Relaxed structures: Hf3S2Se2Te2

One point defect at a time was put into a sheet of Hf3S2Se2Te2: S vacancy; Hf vacancy (next to 1 S, 3 Se and 2 Te); Te vacancy. The perfect cell has 27 atoms. Its lattice was held, and the atoms relaxed.

A sheet of Hf3S2Se2Te2, relaxed in PBEsol (GPAW):
27
Lattice="2.0948 -10.9158 0 8.4434 7.2792 0 0 0 16.7336" pbc="T T F"
Te 3.826 -8.697 6.437
Te 3.128 -5.059 6.437
Te 2.43 -1.42 6.437
Se 6.725 -6.255 6.825
Se 6.027 -2.616 6.825
Se 5.329 1.023 6.825
S 9.451 -3.845 7.018
S 8.753 -0.207 7.018
S 8.055 3.432 7.018
Hf 1.746 -9.097 8.367
Hf 4.555 -6.671 8.359
Hf 1.047 -5.458 8.367
Hf 7.38 -4.243 8.375
Hf 3.857 -3.033 8.359
Hf 0.349 -1.819 8.367
Hf 6.682 -0.604 8.375
Hf 3.158 0.606 8.359
Hf 5.983 3.034 8.375
S 2.483 -7.069 9.716
S 1.785 -3.43 9.716
S 1.087 0.209 9.716
Se 5.209 -4.659 9.909
Se 4.511 -1.021 9.909
Se 3.813 2.618 9.909
Te 8.108 -2.217 10.296
Te 7.41 1.422 10.296
Te 6.712 5.061 10.296

A neutral S vacancy in a sheet of Hf3S2Se2Te2, 27-atom cell, relaxed in PBEsol (GPAW):
26
Lattice="2.0948 -10.9158 0 8.4434 7.2792 0 0 0 16.7336" pbc="T T F"
Te 3.796 -8.726 6.478
Te 3.106 -5.063 6.46
Te 2.391 -1.405 6.478
Se 5.487 1.053 6.72
Se 6.759 -6.253 6.851
Se 6.059 -2.605 6.851
S 8.645 -0.081 6.961
S 8.001 3.275 6.961
S 9.561 -3.824 7.169
Hf 3.443 0.661 8.103
Hf 9.977 -1.595 8.211
Hf 8.678 5.175 8.211
Hf 4.571 -6.664 8.336
Hf 3.874 -3.033 8.336
Hf 7.368 -4.245 8.424
Hf 1.073 -5.453 8.46
Hf 6.656 -0.597 8.5
Hf 5.963 3.018 8.5
S 2.482 -7.127 9.716
S 1.763 -3.377 9.716
Se 5.206 -4.66 9.931
Se 4.413 -0.975 9.897
Se 3.739 2.539 9.897
Te 8.191 -2.208 10.317
Te 6.792 5.083 10.317
Te 7.407 1.421 10.379

A neutral Hf vacancy (next to 1 S, 3 Se and 2 Te) in a sheet of Hf3S2Se2Te2, 27-atom cell, relaxed in PBEsol (GPAW):
26
Lattice="2.0948 -10.9158 0 8.4434 7.2792 0 0 0 16.7336" pbc="T T F"
Te 3.234 -5.038 6.448
Te 3.941 -9.085 6.643
Te 2.393 -1.018 6.643
Se 5.512 1.058 6.598
Se 6.654 -6.243 6.749
Se 5.965 -2.653 6.749
S 8.889 -0.288 7.007
S 8.151 3.558 7.007
S 9.431 -3.849 7.103
Hf 6.665 -0.553 8.163
Hf 5.987 2.981 8.163
Hf 1.089 -5.45 8.253
Hf 7.313 -4.256 8.326
Hf 4.614 -6.796 8.434
Hf 3.865 -2.894 8.434
Hf 10.171 -1.902 8.581
Hf 8.745 5.532 8.581
S 2.489 -7.037 9.72
S 1.802 -3.458 9.72
Se 4.599 -0.91 9.794
Se 3.935 2.547 9.794
Se 5.204 -4.66 9.898
S 0.857 0.165 9.966
Te 7.414 1.423 10.163
Te 7.893 -2.203 10.303
Te 6.517 4.968 10.303

A neutral Te vacancy in a sheet of Hf3S2Se2Te2, 27-atom cell, relaxed in PBEsol (GPAW):
26
Lattice="2.0948 -10.9158 0 8.4434 7.2792 0 0 0 16.7336" pbc="T T F"
Te 3.186 -5.181 6.431
Te 2.439 -1.285 6.431
Se 6.035 -2.614 6.74
Se 6.651 -6.289 6.819
Se 5.247 1.027 6.819
S 9.465 -3.772 7.019
S 8.793 -0.27 7.019
S 8.046 3.43 6.986
Hf 3.857 -3.032 8.218
Hf 7.379 -4.249 8.313
Hf 6.679 -0.599 8.313
Hf 9.484 1.832 8.334
Hf 8.79 5.447 8.334
Hf 5.989 3.036 8.394
Hf 4.638 -6.45 8.52
Hf 3.318 0.431 8.52
Hf 9.957 -1.862 8.562
S 2.522 -7.117 9.645
S 1.105 0.268 9.645
S 1.801 -3.427 9.658
Se 3.776 2.611 9.885
Se 5.241 -4.527 9.989
Se 4.59 -1.131 9.989
Te 7.422 1.412 10.268
Te 6.72 5.074 10.268
Te 7.973 -2.243 10.356
